Relaxed structures: MnBi

In MnBi, the spins of the Mn atoms were started parallel, alternating in sign from one plane of Mn to the next, or absent. The atoms, the lattice and the sizes of the moments relaxed in each state.

MnBi (P63/mmc), spins ferromagnetic, relaxed in PBE (VASP):
{"group": "P6_3/mmc", "cell": {"a": 4.312, "c": 5.754}, "sites": [["Bi", "2d", "1/3", "2/3", 0.75], ["Mn", "2a", 0, 0, 0]]}

MnBi (P63/mmc), spins alternating (0001) planes, relaxed in PBE (VASP):
{"group": "P6_3/mmc", "cell": {"a": 4.327, "c": 5.746}, "sites": [["Bi", "2d", "1/3", "2/3", 0.75], ["Mn", "2a", 0, 0, 0]]}

MnBi (started in P63/mmc), spins alternating (10-10) planes, relaxed in PBE (VASP):
{"group": "Cmcm", "cell": {"a": 4.265, "b": 7.471, "c": 5.677}, "sites": [["Bi", "4c", 0, 0.3343, 0.75], ["Mn", "4a", 0, 0, 0]]}

MnBi (P63/mmc), no spin, relaxed in PBE (VASP):
{"group": "P6_3/mmc", "cell": {"a": 4.359, "c": 4.772}, "sites": [["Bi", "2d", "1/3", "2/3", 0.75], ["Mn", "2a", 0, 0, 0]]}
